Relaxed structures: FeSb2O6

One point defect at a time was put into FeSb2O6: O vacancy (site 1 of 2); Fe vacancy. The perfect cell has 36 atoms. Its lattice was held, and the atoms relaxed.

A neutral O vacancy (site 1 of 2) in FeSb2O6 (P42/mnm), 36-atom cell, spin-polarized, relaxed in r2SCAN:
{"group": "Imm2", "cell": {"a": 6.628, "b": 18.829, "c": 6.628}, "sites": [["Fe", "2a", 0, 0, 0.9805], ["Fe", "2b", 0, 0.5, 0.007], ["Fe", "4d", 0, 0.2489, 0.4999], ["O", "2a", 0, 0, 0.6998], ["O", "2b", 0, 0.5, 0.3168], ["O", "2b", 0, 0.5, 0.6949], ["O", "4d", 0, 0.1619, 0.6924], ["O", "4d", 0, 0.1725, 0.2943], ["O", "4d", 0, 0.3348, 0.6977], ["O", "4d", 0, 0.3354, 0.3086], ["O", "8e", 0.1899, 0.4136, 0.0057], ["O", "8e", 0.1907, 0.2504, 0.994], ["O", "8e", 0.1964, 0.085, 0.0112], ["Sb", "4d", 0, 0.0809, 0.4794], ["Sb", "4d", 0, 0.1666, 0.9953], ["Sb", "4d", 0, 0.3337, 0.0027], ["Sb", "4d", 0, 0.4158, 0.5051]]}

A neutral O vacancy (site 1 of 2) in FeSb2O6 (P42/mnm), 36-atom cell, spin-polarized, relaxed in PBEsol:
{"group": "Imm2", "cell": {"a": 6.642, "b": 18.898, "c": 6.642}, "sites": [["Fe", "2a", 0, 0, 0.9774], ["Fe", "2b", 0, 0.5, 0.0074], ["Fe", "4d", 0, 0.2491, 0.4985], ["O", "2a", 0, 0, 0.7025], ["O", "2b", 0, 0.5, 0.3144], ["O", "2b", 0, 0.5, 0.698], ["O", "4d", 0, 0.1629, 0.6892], ["O", "4d", 0, 0.1732, 0.2971], ["O", "4d", 0, 0.3332, 0.6957], ["O", "4d", 0, 0.3343, 0.3101], ["O", "8e", 0.1879, 0.4158, 0.005], ["O", "8e", 0.1933, 0.2505, 0.9944], ["O", "8e", 0.1936, 0.0831, 0.0129], ["Sb", "4d", 0, 0.0812, 0.4788], ["Sb", "4d", 0, 0.1667, 0.9949], ["Sb", "4d", 0, 0.3339, 0.0023], ["Sb", "4d", 0, 0.4161, 0.5057]]}

A neutral Fe vacancy in FeSb2O6 (P42/mnm), 36-atom cell, spin-polarized, relaxed in r2SCAN:
{"group": "Immm", "cell": {"a": 6.628, "b": 6.628, "c": 18.829}, "sites": [["Fe", "2c", 0, 0, 0.5], ["Fe", "4j", 0, 0.5, 0.2486], ["O", "4g", 0, 0.3082, 0], ["O", "4h", 0, 0.3088, 0.5], ["O", "8l", 0, 0.3014, 0.3324], ["O", "8l", 0, 0.3065, 0.1636], ["O", "8m", 0.1897, 0, 0.2484], ["O", "8m", 0.1932, 0, 0.4135], ["O", "8m", 0.2085, 0, 0.0896], ["Sb", "4i", 0, 0, 0.1609], ["Sb", "4i", 0, 0, 0.3316], ["Sb", "4j", 0, 0.5, 0.0798], ["Sb", "4j", 0, 0.5, 0.4156]]}

A neutral Fe vacancy in FeSb2O6 (P42/mnm), 36-atom cell, spin-polarized, relaxed in PBEsol:
{"group": "Immm", "cell": {"a": 6.642, "b": 6.642, "c": 18.898}, "sites": [["Fe", "2c", 0, 0, 0.5], ["Fe", "4j", 0, 0.5, 0.2484], ["O", "4g", 0, 0.3062, 0], ["O", "4h", 0, 0.3074, 0.5], ["O", "8l", 0, 0.3031, 0.3314], ["O", "8l", 0, 0.3081, 0.1643], ["O", "8m", 0.1913, 0, 0.2484], ["O", "8m", 0.1916, 0, 0.4145], ["O", "8m", 0.2067, 0, 0.0886], ["Sb", "4i", 0, 0, 0.1612], ["Sb", "4i", 0, 0, 0.3315], ["Sb", "4j", 0, 0.5, 0.0796], ["Sb", "4j", 0, 0.5, 0.4155]]}
